Relaxed structures: InB2P2As

In InB2P2As, one As atom in 4 was replaced by Ge, Se or Sb. All runs used one cell of 24 atoms, in which the atoms and the lattice relaxed.

InB2P2As (P3m1), relaxed in r2SCAN+SOC:
{"group": "P3m1", "cell": {"a": 3.548, "c": 9.095}, "sites": [["As", "1a", 0, 0, 0.2474], ["B", "1a", 0, 0, 0.0188], ["B", "1b", "1/3", "2/3", 0.3212], ["In", "1c", "2/3", "1/3", 0.675], ["P", "1b", "1/3", "2/3", 0.5346], ["P", "1c", "2/3", "1/3", 0.9531]]}

InB2P2As (P3m1), relaxed in HSE06:
{"group": "P3m1", "cell": {"a": 3.542, "c": 9.064}, "sites": [["As", "1a", 0, 0, 0.2477], ["B", "1a", 0, 0, 0.0187], ["B", "1b", "1/3", "2/3", 0.3207], ["In", "1c", "2/3", "1/3", 0.6746], ["P", "1b", "1/3", "2/3", 0.535], ["P", "1c", "2/3", "1/3", 0.9532]]}

Ge substituting for As in InB2P2As (P3m1), 1 in 4, relaxed in r2SCAN:
{"group": "P3m1", "cell": {"a": 7.04, "c": 9.153}, "sites": [["As", "3d", 0.0021, 0.5011, 0.2478], ["B", "1a", 0, 0, 0.0185], ["B", "1c", "2/3", "1/3", 0.319], ["B", "3d", 0.1662, 0.3325, 0.3194], ["B", "3d", 0.5002, 0.0003, 0.0196], ["Ge", "1a", 0, 0, 0.2477], ["In", "1b", "1/3", "2/3", 0.6801], ["In", "3d", 0.3335, 0.1668, 0.677], ["P", "1b", "1/3", "2/3", 0.9558], ["P", "1c", "2/3", "1/3", 0.5309], ["P", "3d", 0.1676, 0.3353, 0.5315], ["P", "3d", 0.3318, 0.1659, 0.954]]}

Ge substituting for As in InB2P2As (P3m1), 1 in 4, relaxed in PBEsol:
{"group": "P3m1", "cell": {"a": 6.964, "c": 9.163}, "sites": [["As", "3d", 0.002, 0.501, 0.2472], ["B", "1a", 0, 0, 0.0181], ["B", "1c", "2/3", "1/3", 0.3184], ["B", "3d", 0.1668, 0.3335, 0.3185], ["B", "3d", 0.5002, 0.0003, 0.0192], ["Ge", "1a", 0, 0, 0.2476], ["In", "1b", "1/3", "2/3", 0.6827], ["In", "3d", 0.3333, 0.1666, 0.679], ["P", "1b", "1/3", "2/3", 0.9573], ["P", "1c", "2/3", "1/3", 0.5292], ["P", "3d", 0.1679, 0.3359, 0.5292], ["P", "3d", 0.3315, 0.1657, 0.9557]]}

Ge substituting for As in InB2P2As (P3m1), 1 in 4, relaxed in r2SCAN+SOC:
{"group": "P3m1", "cell": {"a": 7.041, "c": 9.152}, "sites": [["As", "3d", 0.0021, 0.5011, 0.2478], ["B", "1a", 0, 0, 0.0185], ["B", "1c", "2/3", "1/3", 0.3191], ["B", "3d", 0.1662, 0.3325, 0.3195], ["B", "3d", 0.5002, 0.0003, 0.0196], ["Ge", "1a", 0, 0, 0.2477], ["In", "1b", "1/3", "2/3", 0.6801], ["In", "3d", 0.3336, 0.1668, 0.677], ["P", "1b", "1/3", "2/3", 0.9556], ["P", "1c", "2/3", "1/3", 0.531], ["P", "3d", 0.1676, 0.3352, 0.5316], ["P", "3d", 0.3318, 0.1659, 0.9539]]}

Ge substituting for As in InB2P2As (P3m1), 1 in 4, relaxed in HSE06:
{"group": "P3m1", "cell": {"a": 7.018, "c": 9.133}, "sites": [["As", "3d", 0.0021, 0.5011, 0.2479], ["B", "1a", 0, 0, 0.0179], ["B", "1c", "2/3", "1/3", 0.3185], ["B", "3d", 0.1667, 0.3334, 0.3191], ["B", "3d", 0.5002, 0.0004, 0.0195], ["Ge", "1a", 0, 0, 0.2477], ["In", "1b", "1/3", "2/3", 0.6807], ["In", "3d", 0.3337, 0.1668, 0.6772], ["P", "1b", "1/3", "2/3", 0.9562], ["P", "1c", "2/3", "1/3", 0.5308], ["P", "3d", 0.1677, 0.3354, 0.5314], ["P", "3d", 0.3319, 0.166, 0.9542]]}

Se substituting for As in InB2P2As (P3m1), 1 in 4, relaxed in r2SCAN:
{"group": "P3m1", "cell": {"a": 7.123, "c": 9.105}, "sites": [["As", "3d", 0.5, 0.0001, 0.2467], ["B", "1a", 0, 0, 0.0135], ["B", "1c", "2/3", "1/3", 0.323], ["B", "3d", 0.0003, 0.5001, 0.0188], ["B", "3d", 0.1775, 0.355, 0.3244], ["In", "1b", "1/3", "2/3", 0.677], ["In", "3d", 0.3325, 0.1662, 0.6741], ["P", "1b", "1/3", "2/3", 0.9555], ["P", "1c", "2/3", "1/3", 0.5355], ["P", "3d", 0.1676, 0.3353, 0.5336], ["P", "3d", 0.3337, 0.1669, 0.953], ["Se", "1a", 0, 0, 0.2436]]}

Se substituting for As in InB2P2As (P3m1), 1 in 4, relaxed in PBEsol:
{"group": "P3m1", "cell": {"a": 6.993, "c": 9.178}, "sites": [["As", "3d", 0.5007, 0.0014, 0.2454], ["B", "1a", 0, 0, 0.0132], ["B", "1c", "2/3", "1/3", 0.3214], ["B", "3d", 0, 0.5, 0.019], ["B", "3d", 0.1744, 0.3489, 0.3228], ["In", "1b", "1/3", "2/3", 0.6809], ["In", "3d", 0.3322, 0.1661, 0.6785], ["P", "1b", "1/3", "2/3", 0.958], ["P", "1c", "2/3", "1/3", 0.5315], ["P", "3d", 0.1676, 0.3352, 0.5301], ["P", "3d", 0.3343, 0.1671, 0.9552], ["Se", "1a", 0, 0, 0.2421]]}

Se substituting for As in InB2P2As (P3m1), 1 in 4, relaxed in r2SCAN+SOC:
{"group": "P3m1", "cell": {"a": 7.121, "c": 9.106}, "sites": [["As", "3d", 0.5, 0.0001, 0.2467], ["B", "1a", 0, 0, 0.0135], ["B", "1c", "2/3", "1/3", 0.323], ["B", "3d", 0.0003, 0.5002, 0.0188], ["B", "3d", 0.1775, 0.355, 0.3245], ["In", "1b", "1/3", "2/3", 0.677], ["In", "3d", 0.3327, 0.1663, 0.6742], ["P", "1b", "1/3", "2/3", 0.9554], ["P", "1c", "2/3", "1/3", 0.5354], ["P", "3d", 0.1676, 0.3351, 0.5336], ["P", "3d", 0.3337, 0.1669, 0.953], ["Se", "1a", 0, 0, 0.2435]]}

Se substituting for As in InB2P2As (P3m1), 1 in 4, relaxed in HSE06:
{"group": "P3m1", "cell": {"a": 7.096, "c": 9.084}, "sites": [["As", "3d", 0.5002, 0.0005, 0.2468], ["B", "1a", 0, 0, 0.0141], ["B", "1c", "2/3", "1/3", 0.3223], ["B", "3d", 0.1768, 0.3536, 0.3236], ["B", "3d", 0.5001, 0.0001, 0.0187], ["In", "1b", "1/3", "2/3", 0.6769], ["In", "3d", 0.3322, 0.1661, 0.6744], ["P", "1b", "1/3", "2/3", 0.9557], ["P", "1c", "2/3", "1/3", 0.5356], ["P", "3d", 0.1676, 0.3352, 0.5334], ["P", "3d", 0.3338, 0.1669, 0.9535], ["Se", "1a", 0, 0, 0.2444]]}

Sb substituting for As in InB2P2As (P3m1), 1 in 4, relaxed in r2SCAN:
{"group": "P3m1", "cell": {"a": 7.17, "c": 9.144}, "sites": [["As", "3d", 0.002, 0.501, 0.2481], ["B", "1a", 0, 0, 0.0055], ["B", "1c", "2/3", "1/3", 0.3211], ["B", "3d", 0.0017, 0.5008, 0.0193], ["B", "3d", 0.1744, 0.3488, 0.3253], ["In", "1b", "1/3", "2/3", 0.6817], ["In", "3d", 0.3347, 0.1674, 0.671], ["P", "1b", "1/3", "2/3", 0.9556], ["P", "1c", "2/3", "1/3", 0.5326], ["P", "3d", 0.1696, 0.3393, 0.5383], ["P", "3d", 0.334, 0.167, 0.949], ["Sb", "1a", 0, 0, 0.2503]]}

Sb substituting for As in InB2P2As (P3m1), 1 in 4, relaxed in PBEsol:
{"group": "P3m1", "cell": {"a": 7.067, "c": 9.174}, "sites": [["As", "3d", 0.0015, 0.5007, 0.2469], ["B", "1a", 0, 0, 0.0052], ["B", "1c", "2/3", "1/3", 0.3197], ["B", "3d", 0.0012, 0.5006, 0.0187], ["B", "3d", 0.1749, 0.3497, 0.3245], ["In", "1b", "1/3", "2/3", 0.6854], ["In", "3d", 0.335, 0.1675, 0.6744], ["P", "1b", "1/3", "2/3", 0.9577], ["P", "1c", "2/3", "1/3", 0.5297], ["P", "3d", 0.1699, 0.3398, 0.5354], ["P", "3d", 0.3341, 0.167, 0.9511], ["Sb", "1a", 0, 0, 0.2493]]}

Sb substituting for As in InB2P2As (P3m1), 1 in 4, relaxed in r2SCAN+SOC:
{"group": "P3m1", "cell": {"a": 7.169, "c": 9.14}, "sites": [["As", "3d", 0.002, 0.501, 0.2482], ["B", "1a", 0, 0, 0.0054], ["B", "1c", "2/3", "1/3", 0.321], ["B", "3d", 0.0018, 0.5009, 0.0192], ["B", "3d", 0.1744, 0.3487, 0.3254], ["In", "1b", "1/3", "2/3", 0.6813], ["In", "3d", 0.3352, 0.1676, 0.6711], ["P", "1b", "1/3", "2/3", 0.9555], ["P", "1c", "2/3", "1/3", 0.5325], ["P", "3d", 0.1694, 0.3387, 0.5384], ["P", "3d", 0.334, 0.167, 0.949], ["Sb", "1a", 0, 0, 0.2503]]}

Sb substituting for As in InB2P2As (P3m1), 1 in 4, relaxed in HSE06:
{"group": "P3m1", "cell": {"a": 7.15, "c": 9.115}, "sites": [["As", "3d", 0.0019, 0.5009, 0.2484], ["B", "1a", 0, 0, 0.0057], ["B", "1c", "2/3", "1/3", 0.3205], ["B", "3d", 0.0013, 0.5007, 0.0192], ["B", "3d", 0.1743, 0.3487, 0.3248], ["In", "1b", "1/3", "2/3", 0.6814], ["In", "3d", 0.3348, 0.1674, 0.6709], ["P", "1b", "1/3", "2/3", 0.9559], ["P", "1c", "2/3", "1/3", 0.5327], ["P", "3d", 0.1696, 0.3391, 0.5385], ["P", "3d", 0.3341, 0.1671, 0.9493], ["Sb", "1a", 0, 0, 0.2506]]}
